Tetragonal NbNiSi from first principles

This crystal was built from ZrNiSi (P4/nmm) by replacing Zr by Nb.

Our DFT code relaxed the cell in r2SCAN, with our DFT code's soft PAW datasets, plane waves to 500 eV, Gaussian smearing of 0.1 eV. A copy was also relaxed with PBEsol (our DFT code).

Computing times, on virtual CPUs of a shared AMD EPYC server
Method | k-points | One run
r2SCAN (our DFT code) | 9×9×6 | 29 s on 1 CPU
PBEsol (our DFT code) | 9×9×6 | 21 s on 1 CPU
rMS-RPBEl (VASP) | 9×9×6 | not given
SCAN (VASP) | 9×9×6 | not given
HSE06 (our DFT code) | 7×7×5 | 53 s on 2 CPUs
HISS+SOC (our DFT code) | 7×7×5 | 2.8 min on 8 CPUs
PBEsol+DMFT (w2dynamics) | 14×14×8 | not given
One run is the wall time to compute the 6-atom cell from scratch, at fixed geometry with those k-points, plus any analysis of its bands, orbitals and charges, which differs between methods. DMFT's k-points and times are for primitive cells, which can have fewer atoms, and one run covers its bands and all the iterations of its loop.

The properties listed below are for a state with no moment on Ni. The plasma energy is the unscreened one, from the bands' slopes on the Fermi surface, which was sampled on a fine grid of its own, and not on the k-mesh. It is not the plasmon's energy, which is shifted by transitions between bands. Among metals that have been measured, Drude fits to optical data mostly come within 10% of such values for simple and noble metals. They are up to about 40% lower for transition metals and their compounds, and lower still for strongly correlated ones. The mean over directions is a root mean square, and can be far from the value in any one direction: here the values in the basal plane and along c differ by a factor of up to 1.5. The resistivity is only the part that phonons cause in a perfect, ordered crystal, by the Boltzmann equation with harmonic phonons and no thermal expansion. In tests, half of 74 compounds measured 1.1 to 2 times r2SCAN's value, or 1.2 to 2.1 times PBEsol's, in part from their defects. A quarter measured more, carbides often several times as much, and a few about a third less than was computed. The mean over directions is the inverse of the mean conductivity, and is near a polycrystal's value.

The crystal is tetragonal (P4/nmm). Its primitive cell in JSON:
{"lattice_angstrom": [[3.5523, 0.0, 0.0], [0.0, 3.5523, 0.0], [0.0, 0.0, 6.409]], "species": ["Si", "Si", "Ni", "Ni", "Nb", "Nb"], "fractional": [[0.5, 0.0, 0.7725], [0.0, 0.5, 0.2275], [0.0, 0.0, 0.0], [0.5, 0.5, 0.0], [0.5, 0.0, 0.3599], [0.0, 0.5, 0.6401]]}

At 0 K, r2SCAN finds no imaginary vibration in a supercell of 192 atoms.

Property | r2SCAN | PBEsol
Formation energy (eV/atom) | −0.725 | −0.758
Volume per atom (Å³) | 13.48 | 13.32
Resistivity from phonons at 300 K (mean over directions), in μΩ cm | 23.8 | 23.2
Drude plasma energy (mean over directions), in eV | 4.24 | 4.11

It has no band gap in r2SCAN, and the states at the Fermi level are mainly Nb d and Ni d. It has none in HSE06 or HISS+SOC either. Dynamical mean-field theory (PBEsol+DMFT in w2dynamics; U = 3 eV and J = 0.48 eV on Nb d; U = 8.5 eV and J = 0.93 eV on Ni d) describes the paramagnet at 600 K. Such results depend on U and J. The paramagnet is a Fermi liquid. It has a mass enhancement of 1.2 and no large unscreened d moment.